Relaxed structures: Bi2RuAlO6

In Bi2RuAlO6, every Ru atom was replaced by Sc, Ti or Ir. Each began in the structure of Bi2RuAlO6, and the atoms and the lattice relaxed within its symmetry.

Bi2RuAlO6 (P4/mmm), unstable to distortion according to a learned potential, relaxed in r2SCAN (our DFT code):
{"group": "P4/mmm", "cell": {"a": 5.511, "c": 3.78}, "sites": [["Al", "1b", 0, 0, 0.5], ["Bi", "2f", 0, 0.5, 0], ["O", "1a", 0, 0, 0], ["O", "1c", 0.5, 0.5, 0], ["O", "4k", 0.2415, 0.2415, 0.5], ["Ru", "1d", 0.5, 0.5, 0.5]]}

Bi2RuAlO6 (P4/mmm), unstable to distortion according to a learned potential, relaxed in PBEsol+U (VASP):
{"group": "P4/mmm", "cell": {"a": 5.479, "c": 3.777}, "sites": [["Al", "1d", 0.5, 0.5, 0.5], ["Bi", "2f", 0, 0.5, 0], ["O", "1a", 0, 0, 0], ["O", "1c", 0.5, 0.5, 0], ["O", "4k", 0.2568, 0.2568, 0.5], ["Ru", "1b", 0, 0, 0.5]]}

Bi2RuAlO6 (P4/mmm), unstable to distortion according to a learned potential, relaxed in vdW-DF-cx (SIESTA):
{"group": "P4/mmm", "cell": {"a": 5.515, "c": 3.807}, "sites": [["Al", "1b", 0, 0, 0.5], ["Bi", "2f", 0, 0.5, 0], ["O", "1a", 0, 0, 0], ["O", "1c", 0.5, 0.5, 0], ["O", "4k", 0.2435, 0.2435, 0.5], ["Ru", "1d", 0.5, 0.5, 0.5]]}

Bi2ScAlO6 (P4/mmm), unstable to distortion according to a learned potential, relaxed in r2SCAN (our DFT code):
{"group": "P4/mmm", "cell": {"a": 5.474, "c": 3.944}, "sites": [["Al", "1b", 0, 0, 0.5], ["Bi", "2f", 0, 0.5, 0], ["O", "1a", 0, 0, 0], ["O", "1c", 0.5, 0.5, 0], ["O", "4k", 0.2377, 0.2377, 0.5], ["Sc", "1d", 0.5, 0.5, 0.5]]}

Bi2ScAlO6 (P4/mmm), unstable to distortion according to a learned potential, relaxed in PBEsol (our DFT code):
{"group": "P4/mmm", "cell": {"a": 5.461, "c": 3.932}, "sites": [["Al", "1d", 0.5, 0.5, 0.5], ["Bi", "2f", 0, 0.5, 0], ["O", "1a", 0, 0, 0], ["O", "1c", 0.5, 0.5, 0], ["O", "4k", 0.2619, 0.2619, 0.5], ["Sc", "1b", 0, 0, 0.5]]}

Bi2ScAlO6 (P4/mmm), unstable to distortion according to a learned potential, relaxed in PBEsol+U (VASP):
{"group": "P4/mmm", "cell": {"a": 5.459, "c": 3.931}, "sites": [["Al", "1d", 0.5, 0.5, 0.5], ["Bi", "2f", 0, 0.5, 0], ["O", "1a", 0, 0, 0], ["O", "1c", 0.5, 0.5, 0], ["O", "4k", 0.2621, 0.2621, 0.5], ["Sc", "1b", 0, 0, 0.5]]}

Bi2ScAlO6 (P4/mmm), unstable to distortion according to a learned potential, relaxed in vdW-DF-cx (SIESTA):
{"group": "P4/mmm", "cell": {"a": 5.492, "c": 3.941}, "sites": [["Al", "1b", 0, 0, 0.5], ["Bi", "2f", 0, 0.5, 0], ["O", "1a", 0, 0, 0], ["O", "1c", 0.5, 0.5, 0], ["O", "4k", 0.2388, 0.2388, 0.5], ["Sc", "1d", 0.5, 0.5, 0.5]]}

Bi2TiAlO6 (P4/mmm), unstable to distortion according to a learned potential, relaxed in r2SCAN (our DFT code):
{"group": "P4/mmm", "cell": {"a": 5.432, "c": 3.885}, "sites": [["Al", "1b", 0, 0, 0.5], ["Bi", "2f", 0, 0.5, 0], ["O", "1a", 0, 0, 0], ["O", "1c", 0.5, 0.5, 0], ["O", "4k", 0.2461, 0.2461, 0.5], ["Ti", "1d", 0.5, 0.5, 0.5]]}

Bi2TiAlO6 (P4/mmm), unstable to distortion according to a learned potential, relaxed in PBEsol+U (VASP):
{"group": "P4/mmm", "cell": {"a": 5.428, "c": 3.891}, "sites": [["Al", "1b", 0, 0, 0.5], ["Bi", "2f", 0, 0.5, 0], ["O", "1a", 0, 0, 0], ["O", "1c", 0.5, 0.5, 0], ["O", "4k", 0.2455, 0.2455, 0.5], ["Ti", "1d", 0.5, 0.5, 0.5]]}

Bi2TiAlO6 (P4/mmm), unstable to distortion according to a learned potential, relaxed in vdW-DF-cx (SIESTA):
{"group": "P4/mmm", "cell": {"a": 5.451, "c": 3.885}, "sites": [["Al", "1d", 0.5, 0.5, 0.5], ["Bi", "2f", 0, 0.5, 0], ["O", "1a", 0, 0, 0], ["O", "1c", 0.5, 0.5, 0], ["O", "4k", 0.2529, 0.2529, 0.5], ["Ti", "1b", 0, 0, 0.5]]}

Bi2IrAlO6 (P4/mmm), unstable to distortion according to a learned potential, relaxed in PBEsol (our DFT code):
{"group": "P4/mmm", "cell": {"a": 5.456, "c": 3.875}, "sites": [["Al", "1d", 0.5, 0.5, 0.5], ["Bi", "2f", 0, 0.5, 0], ["Ir", "1b", 0, 0, 0.5], ["O", "1a", 0, 0, 0], ["O", "1c", 0.5, 0.5, 0], ["O", "4k", 0.2567, 0.2567, 0.5]]}

Bi2IrAlO6 (P4/mmm), unstable to distortion according to a learned potential, relaxed in PBEsol+U (VASP):
{"group": "P4/mmm", "cell": {"a": 5.453, "c": 3.882}, "sites": [["Al", "1b", 0, 0, 0.5], ["Bi", "2f", 0, 0.5, 0], ["Ir", "1d", 0.5, 0.5, 0.5], ["O", "1a", 0, 0, 0], ["O", "1c", 0.5, 0.5, 0], ["O", "4k", 0.2427, 0.2427, 0.5]]}

Bi2IrAlO6 (P4/mmm), unstable to distortion according to a learned potential, relaxed in vdW-DF-cx (SIESTA):
{"group": "P4/mmm", "cell": {"a": 5.49, "c": 3.889}, "sites": [["Al", "1d", 0.5, 0.5, 0.5], ["Bi", "2f", 0, 0.5, 0], ["Ir", "1b", 0, 0, 0.5], ["O", "1a", 0, 0, 0], ["O", "1c", 0.5, 0.5, 0], ["O", "4k", 0.2562, 0.2562, 0.5]]}
